Relaxed structures: SiGeN2O

Biaxial strain was applied to SiGeN2O in the (001) plane. Positive strain is tensile. Indices refer to the conventional cell of the ordered crystal (P1). The atoms and the rest of the lattice relaxed, so that the only stress is the imposed one.

SiGeN2O (P1), relaxed in HSE06:
10
Lattice="-2.9338 -4.6422 -0.0084 -5.4615 -0.0005 -0.0056 2.7753 1.3019 -4.8252" pbc="T T T"
Ge -3.073 -1.459 -4.775
N -5.637 -3.151 -3.142
N -3.471 -1.383 -2.976
O -0.075 0.666 -3.003
Si -4.085 -2.903 -2.403
Ge -3.9 0.302 -2.42
N -7.007 -3.972 -0.666
N -4.211 -3.148 -0.678
O -0.697 -1.125 -0.545
Si -3.101 -4.315 -0.024

SiGeN2O (P1), -0.75% biaxial strain in the (001) plane, relaxed in HSE06:
10
Lattice="-2.9119 -4.6078 -0.0021 -5.4205 -0.0008 0.0007 2.7601 1.2954 -4.8449" pbc="T T T"
Ge -3.042 -1.443 -4.787
N -5.599 -3.109 -3.147
N -3.414 -1.376 -2.985
O -0.084 0.632 -3.006
Si -4.048 -2.879 -2.406
Ge -3.863 0.299 -2.422
N -6.944 -3.961 -0.658
N -4.17 -3.101 -0.679
O -0.727 -1.111 -0.538
Si -3.081 -4.278 -0.018

SiGeN2O (P1), -0.75% biaxial strain in the (001) plane, relaxed in PBEsol:
10
Lattice="-2.9147 -4.6102 0.0065 -5.4268 -0.0001 0.0066 2.7684 1.3016 -4.8617" pbc="T T T"
Ge -3.037 -1.434 -4.794
N -5.606 -3.092 -3.14
N -3.39 -1.375 -2.981
O -0.092 0.613 -3.024
Si -4.045 -2.877 -2.404
Ge -3.864 0.303 -2.425
N -4.163 -3.084 -0.672
N -6.944 -3.977 -0.641
O -0.757 -1.108 -0.546
Si -3.087 -4.279 -0.009

SiGeN2O (P1), -0.75% biaxial strain in the (001) plane, relaxed in r2SCAN:
10
Lattice="-2.9048 -4.5985 0.0061 -5.4106 0.0014 0.0059 2.7592 1.2977 -4.8535" pbc="T T T"
Ge -3.028 -1.43 -4.788
N -5.589 -3.087 -3.14
N -3.387 -1.371 -2.98
O -0.09 0.617 -3.011
Si -4.034 -2.869 -2.402
Ge -3.853 0.301 -2.42
N -4.152 -3.08 -0.674
N -6.925 -3.961 -0.644
O -0.744 -1.106 -0.539
Si -3.076 -4.267 -0.009

SiGeN2O (P1), +0.75% biaxial strain in the (001) plane, relaxed in HSE06:
10
Lattice="-2.956 -4.6774 -0.0149 -5.5024 -0.0008 -0.0117 2.7909 1.3087 -4.8053" pbc="T T T"
Ge -3.103 -1.476 -4.764
N -5.676 -3.194 -3.137
N -3.528 -1.392 -2.968
O -0.067 0.698 -2.999
Si -4.122 -2.928 -2.4
Ge -3.936 0.305 -2.417
N -7.069 -3.986 -0.675
N -4.252 -3.195 -0.677
O -0.668 -1.139 -0.551
Si -3.122 -4.353 -0.031

SiGeN2O (P1), +0.75% biaxial strain in the (001) plane, relaxed in PBEsol:
10
Lattice="-2.9588 -4.6799 -0.0067 -5.5088 -0.0001 -0.0064 2.7986 1.3147 -4.8219" pbc="T T T"
Ge -3.098 -1.468 -4.77
N -5.684 -3.178 -3.131
N -3.507 -1.391 -2.965
O -0.075 0.682 -3.02
Si -4.12 -2.926 -2.398
Ge -3.938 0.31 -2.42
N -7.071 -3.999 -0.658
N -4.247 -3.181 -0.669
O -0.695 -1.137 -0.561
Si -3.128 -4.355 -0.021

SiGeN2O (P1), +0.75% biaxial strain in the (001) plane, relaxed in r2SCAN:
10
Lattice="-2.9487 -4.668 -0.007 -5.4924 0.0015 -0.0067 2.7896 1.3106 -4.8144" pbc="T T T"
Ge -3.09 -1.464 -4.765
N -5.666 -3.172 -3.13
N -3.501 -1.388 -2.964
O -0.073 0.683 -3.005
Si -4.108 -2.918 -2.396
Ge -3.926 0.308 -2.416
N -7.051 -3.984 -0.661
N -4.235 -3.175 -0.671
O -0.685 -1.134 -0.553
Si -3.117 -4.342 -0.022

SiGeN2O (P1), +1.5% biaxial strain in the (001) plane, relaxed in HSE06:
10
Lattice="-2.978 -4.7123 -0.0208 -5.5434 -0.0008 -0.0171 2.807 1.3154 -4.7854" pbc="T T T"
Ge -3.133 -1.492 -4.753
N -5.715 -3.235 -3.13
N -3.582 -1.401 -2.96
O -0.06 0.729 -2.992
Si -4.158 -2.952 -2.397
Ge -3.972 0.307 -2.414
N -7.132 -4 -0.682
N -4.293 -3.239 -0.676
O -0.642 -1.152 -0.555
Si -3.143 -4.39 -0.037

SiGeN2O (P1), +1.5% biaxial strain in the (001) plane, relaxed in PBEsol:
10
Lattice="-2.9808 -4.7148 -0.0122 -5.5498 -0.0001 -0.0115 2.815 1.3216 -4.8018" pbc="T T T"
Ge -3.128 -1.484 -4.758
N -5.723 -3.219 -3.124
N -3.562 -1.4 -2.956
O -0.068 0.712 -3.014
Si -4.156 -2.95 -2.394
Ge -3.974 0.312 -2.417
N -7.133 -4.013 -0.665
N -4.287 -3.226 -0.667
O -0.669 -1.15 -0.566
Si -3.149 -4.392 -0.027

SiGeN2O (P1), +1.5% biaxial strain in the (001) plane, relaxed in r2SCAN:
10
Lattice="-2.9706 -4.7027 -0.013 -5.5333 0.0015 -0.0122 2.8056 1.3172 -4.7948" pbc="T T T"
Ge -3.119 -1.48 -4.753
N -5.705 -3.214 -3.125
N -3.556 -1.396 -2.956
O -0.066 0.714 -3
Si -4.144 -2.943 -2.393
Ge -3.962 0.311 -2.413
N -7.113 -3.998 -0.669
N -4.276 -3.22 -0.67
O -0.658 -1.147 -0.558
Si -3.138 -4.38 -0.028

SiGeN2O (P1), +1.5% biaxial strain in the (001) plane, other dimensions held, relaxed in HSE06:
10
Lattice="-2.978 -4.7123 -0.0087 -5.5434 -0.0008 -0.0058 2.8169 1.3216 -4.825" pbc="T T T"
Ge -3.122 -1.49 -4.772
N -5.709 -3.228 -3.142
N -3.577 -1.396 -2.975
O -0.056 0.735 -3.005
Si -4.154 -2.945 -2.398
Ge -3.965 0.316 -2.423
N -7.129 -4.003 -0.67
N -4.292 -3.241 -0.673
O -0.643 -1.157 -0.548
Si -3.141 -4.392 -0.028

SiGeN2O (P1), +1.5% biaxial strain in the (001) plane, other dimensions held, relaxed in PBEsol:
10
Lattice="-2.9808 -4.7148 0 -5.5498 -0.0001 0 2.8251 1.3279 -4.8417" pbc="T T T"
Ge -3.116 -1.483 -4.776
N -5.716 -3.213 -3.136
N -3.559 -1.394 -2.971
O -0.063 0.721 -3.026
Si -4.153 -2.943 -2.395
Ge -3.967 0.321 -2.425
N -7.131 -4.014 -0.654
N -4.287 -3.229 -0.664
O -0.667 -1.155 -0.559
Si -3.146 -4.395 -0.017

SiGeN2O (P1), +1.5% biaxial strain in the (001) plane, other dimensions held, relaxed in r2SCAN:
10
Lattice="-2.9706 -4.7027 -0.0005 -5.5333 0.0015 -0.0004 2.816 1.3237 -4.8342" pbc="T T T"
Ge -3.107 -1.478 -4.772
N -5.698 -3.207 -3.135
N -3.551 -1.39 -2.97
O -0.062 0.721 -3.012
Si -4.141 -2.935 -2.394
Ge -3.955 0.319 -2.422
N -7.11 -4 -0.657
N -4.275 -3.221 -0.666
O -0.658 -1.152 -0.551
Si -3.136 -4.382 -0.018
